Relaxed structures: Ga3SbAs2

Films of Ga3SbAs2 with (11-20) faces were cut to different thicknesses. Each has the bulk's composition, and bare surfaces. Indices refer to the conventional cell of the ordered crystal (P3m1). On the cubic axes of the simpler crystal in which Sb and As aren't told apart, (11-20) is of the type {110}. The in-plane lattice was held at the bulk's, and all atoms relaxed.

The (11-20) surface of Ga3SbAs2 (P3m1), 4.2 Å film, relaxed in PBE:
12
Lattice="10.2366 0 0 0 7.2378 0 0 0 15.0891" pbc="T T F"
Sb 5.852 6.212 6.053
As 9.288 1.424 6.332
As 2.389 3.765 6.351
Ga 3.462 5.825 7.211
Ga 7.027 1.055 7.253
Ga 0.133 3.432 7.293
Ga 7.027 4.673 7.836
Ga 0.133 7.051 7.796
Ga 3.462 2.207 7.878
As 2.389 0.146 8.738
As 9.288 5.043 8.757
Sb 5.852 2.593 9.036

The (11-20) surface of Ga3SbAs2 (P3m1), 10.4 Å film, relaxed in PBE:
30
Lattice="10.2366 0 0 0 7.2378 0 0 0 21.3565" pbc="T T F"
Sb 5.987 5.923 6.014
As 9.528 1.171 6.381
As 2.521 3.588 6.407
Ga 7.118 0.93 6.825
Ga 3.498 5.782 7.026
Ga 0.177 3.37 7.091
Ga 6.836 4.98 8.409
Sb 5.898 2.508 8.528
As 2.441 0.106 8.639
Ga 10.17 0.108 8.565
Ga 3.208 2.521 8.575
As 9.329 4.956 8.63
Ga 6.908 1.312 10.678
As 9.399 1.285 10.678
As 2.425 3.7 10.678
Ga 10.141 3.71 10.678
Ga 3.241 6.105 10.678
Sb 5.929 6.092 10.678
As 2.441 0.106 12.717
As 9.329 4.956 12.727
Ga 10.17 0.108 12.792
Ga 3.208 2.521 12.781
Sb 5.898 2.508 12.828
Ga 6.836 4.98 12.947
Ga 0.177 3.37 14.266
Ga 3.498 5.782 14.33
Ga 7.118 0.93 14.532
As 2.521 3.588 14.949
As 9.528 1.171 14.976
Sb 5.987 5.923 15.343
